Crystal record: Ba2Mg6Si2Ge (Amm2)

This crystal was derived from Ba2Mg6Ge3 (P-62m) by replacing 66.7% of the Ge by Si in an ordered pattern.

How was it computed?
VASP relaxed the cell in r2SCAN, with PBE PAW potentials (Mg, Si, Ge_d, Ba_sv_GW), a 520 eV cutoff, Gaussian smearing of 0.1 eV. That geometry also served for LDA (Quantum ESPRESSO). A copy was also relaxed with PBEsol (VASP).

Computing times, on virtual CPUs of a shared Intel Xeon server
Method | k-points | One run
r2SCAN (VASP) | 4×4×7 | not given
PBEsol (VASP) | 4×4×7 | not given
LDA (Quantum ESPRESSO) | 4×4×7 | 2.5 min on 8 CPUs
One run is the wall time to compute the 11-atom cell from scratch, at fixed geometry with those k-points, plus any analysis of its bands, orbitals and charges, which differs between methods.

Optical values are for the mean permittivity over polarisations, from direct transitions, broadened by 0.1 eV or more, and lack excitons, local fields and phonons. They have a k-mesh of their own (6×6×10), which can leave them a few per cent off. Free electrons have Gaussian fillings of 0.2 eV here, and an assumed damping of 0.1 eV. In tests on known metals, the reflectance of orange or red light was typically 5 points off, but up to 30 in coloured ones such as copper and gold. In tests on known crystals, the index and extinction at 193 nm were typically 0.1 off, and at times 0.6. The density of states is a broadened average over interpolated bands, and can be 20% or more from the value at the Fermi level itself.

Where are the atoms?
The crystal is orthorhombic (Amm2). Its primitive cell in POSCAR format:
Ba2Mg6Si2Ge
1.0
8.4626 0.002 0
-4.2296 7.3298 0
0 0 4.6106
Mg Si Ge Ba
6 2 1 2
Direct
0.2036 0.9999 0
0.7982 0.7982 0
0.9999 0.2036 0
0.7034 0.0021 0.5
0.2937 0.2937 0.5
0.0021 0.7034 0.5
0.3651 0.9999 0.5
0.9999 0.3651 0.5
0.6341 0.6341 0.5
0.3335 0.6665 0
0.6665 0.3335 0

What does the calculation predict?
Formation energy (eV/atom): r2SCAN gives −0.316, PBEsol gives −0.290
Volume per atom (Å³): r2SCAN gives 26.00, PBEsol gives 25.35
Reflectance at 589 nm (%): r2SCAN gives 49.4, PBEsol gives 55.9
Refractive index at 589 nm: r2SCAN gives 4.24, PBEsol gives 3.69
Extinction coefficient at 193 nm: r2SCAN gives 1.69, PBEsol gives 1.62
Density of states within 0.4 eV of E_F (states/eV per atom): r2SCAN gives 0.35, PBEsol gives 0.40, LDA gives 0.39

It has no band gap in r2SCAN, and the states at the Fermi level are mainly Si p, Mg p and Ge p.